Relaxed structures: TaW4Mo4

The outermost plane of Mo on both faces of a (100) film of TaW4Mo4 was replaced by Ti, Cr or Nb. The film has 18 atoms in its cell. They relaxed, at the in-plane lattice that an earlier step gave it.

A (100) film of TaW4Mo4, about 10 Å thick (on the ordered crystal's own axes), relaxed in PBEsol:
18
Lattice="9.4674 0 0 0 3.1533 0 0 0 20.9272" pbc="T T F"
W 0 0 6.615
Mo 2.822 0 6.627
Mo 6.646 0 6.627
Ta 4.734 1.577 7.951
W 1.543 1.577 8.147
W 7.924 1.577 8.147
Mo 3.145 0 9.668
Mo 6.322 0 9.668
W 0 0 9.772
W 4.734 1.577 11.155
Mo 1.588 1.577 11.259
Mo 7.879 1.577 11.259
W 3.191 0 12.78
W 6.277 0 12.78
Ta 0 0 12.976
Mo 1.912 1.577 14.3
W 4.734 1.577 14.312
Mo 7.555 1.577 14.3

A (100) film of TaW4Mo4, about 10 Å thick (on the ordered crystal's own axes), relaxed in r2SCAN:
18
Lattice="9.4674 0 0 0 3.1533 0 0 0 20.9272" pbc="T T F"
W 0 0 6.547
Mo 2.774 0 6.577
Mo 6.693 0 6.577
Ta 4.734 1.577 7.919
W 1.537 1.577 8.131
W 7.931 1.577 8.131
Mo 3.144 0 9.662
Mo 6.323 0 9.662
W 0 0 9.771
W 4.734 1.577 11.157
Mo 1.589 1.577 11.265
Mo 7.878 1.577 11.265
W 3.197 0 12.796
W 6.271 0 12.796
Ta 0 0 13.008
Mo 1.96 1.577 14.35
Mo 7.508 1.577 14.35
W 4.734 1.577 14.38

A (100) film of TaW4Mo4, about 10 Å thick (on the ordered crystal's own axes), with Ti for the outermost Mo, relaxed in PBEsol:
18
Lattice="9.4674 0 0 0 3.1533 0 0 0 20.6958" pbc="T T F"
Ti 3.067 0 6.405
Ti 6.401 0 6.405
W 0 0 6.609
W 1.567 1.577 7.989
Ta 4.734 1.577 7.958
W 7.9 1.577 7.989
Mo 3.138 0 9.54
Mo 6.33 0 9.54
W 0 0 9.586
W 4.734 1.577 11.11
Mo 1.596 1.577 11.156
Mo 7.872 1.577 11.156
Ta 0 0 12.738
W 3.167 0 12.706
W 6.301 0 12.706
W 4.734 1.577 14.086
Ti 1.667 1.577 14.291
Ti 7.8 1.577 14.291

A (100) film of TaW4Mo4, about 10 Å thick (on the ordered crystal's own axes), with Ti for the outermost Mo, relaxed in r2SCAN:
18
Lattice="9.4674 0 0 0 3.1533 0 0 0 20.6958" pbc="T T F"
Ti 3.078 0 6.352
Ti 6.389 0 6.352
W 0 0 6.577
Ta 4.734 1.577 7.94
W 1.565 1.577 7.962
W 7.903 1.577 7.962
Mo 3.136 0 9.54
Mo 6.331 0 9.54
W 0 0 9.582
W 4.734 1.577 11.113
Mo 1.597 1.577 11.155
Mo 7.87 1.577 11.155
W 3.169 0 12.733
W 6.298 0 12.733
Ta 0 0 12.756
W 4.734 1.577 14.118
Ti 1.656 1.577 14.344
Ti 7.812 1.577 14.344

A (100) film of TaW4Mo4, about 10 Å thick (on the ordered crystal's own axes), with Cr for the outermost Mo, spin-polarized, relaxed in PBEsol:
18
Lattice="9.4674 0 0 0 3.1533 0 0 0 20.6958" pbc="T T F"
W 0 0 6.634
Cr 3.131 0 6.575
Cr 6.336 0 6.575
Ta 4.734 1.577 7.948
W 1.57 1.577 7.969
W 7.897 1.577 7.969
W 0 0 9.605
Mo 3.14 0 9.574
Mo 6.328 0 9.574
Mo 1.594 1.577 11.121
W 4.734 1.577 11.091
Mo 7.873 1.577 11.121
Ta 0 0 12.748
W 3.164 0 12.726
W 6.304 0 12.726
Cr 1.602 1.577 14.121
W 4.734 1.577 14.062
Cr 7.865 1.577 14.121

A (100) film of TaW4Mo4, about 10 Å thick (on the ordered crystal's own axes), with Cr for the outermost Mo, spin-polarized, relaxed in r2SCAN:
18
Lattice="9.4674 0 0 0 3.1533 0 0 0 20.6958" pbc="T T F"
Cr 3.152 0 6.417
Cr 6.315 0 6.417
W 0 0 6.602
W 1.561 1.577 7.945
Ta 4.734 1.577 7.948
W 7.906 1.577 7.945
W 0 0 9.593
Mo 3.136 0 9.572
Mo 6.331 0 9.572
Mo 1.597 1.577 11.124
W 4.734 1.577 11.103
Mo 7.87 1.577 11.124
Ta 0 0 12.748
W 3.173 0 12.751
W 6.295 0 12.751
W 4.734 1.577 14.094
Cr 1.582 1.577 14.279
Cr 7.886 1.577 14.279

A (100) film of TaW4Mo4, about 10 Å thick (on the ordered crystal's own axes), with Nb for the outermost Mo, relaxed in PBEsol:
18
Lattice="9.4674 0 0 0 3.1533 0 0 0 20.6958" pbc="T T F"
Nb 2.742 0 6.38
Nb 6.725 0 6.38
W 0 0 6.451
Ta 4.734 1.577 7.844
W 1.516 1.577 8.066
W 7.952 1.577 8.066
Mo 3.147 0 9.519
Mo 6.32 0 9.519
W 0 0 9.658
W 4.734 1.577 11.038
Mo 1.587 1.577 11.177
Mo 7.881 1.577 11.177
W 3.218 0 12.63
W 6.249 0 12.63
Ta 0 0 12.851
W 4.734 1.577 14.245
Nb 1.992 1.577 14.316
Nb 7.476 1.577 14.316

A (100) film of TaW4Mo4, about 10 Å thick (on the ordered crystal's own axes), with Nb for the outermost Mo, relaxed in r2SCAN:
18
Lattice="9.4674 0 0 0 3.1533 0 0 0 20.6958" pbc="T T F"
Nb 2.722 0 6.329
Nb 6.746 0 6.329
W 0 0 6.4
Ta 4.734 1.577 7.812
W 1.513 1.577 8.047
W 7.954 1.577 8.047
Mo 3.145 0 9.515
Mo 6.322 0 9.515
W 0 0 9.656
W 4.734 1.577 11.039
Mo 1.588 1.577 11.181
Mo 7.879 1.577 11.181
W 3.221 0 12.649
W 6.247 0 12.649
Ta 0 0 12.883
W 4.734 1.577 14.295
Nb 2.012 1.577 14.367
Nb 7.455 1.577 14.367
